Relaxed structures: CuGaSn

In CuGaSn, every Cu atom was replaced by Co, Ni, Ag or Au. Each began in the structure of CuGaSn, and the atoms and the lattice relaxed within its symmetry.

AgGaSn (I4mm), held on the lattice of CuGaSn, relaxed in PBEsol (VASP):
{"group": "I4mm", "cell": {"a": 3.047, "c": 11.581}, "sites": [["Ag", "2a", 0, 0, 0.322], ["Ga", "2a", 0, 0, 0.6805], ["Sn", "2a", 0, 0, 0.9975]]}
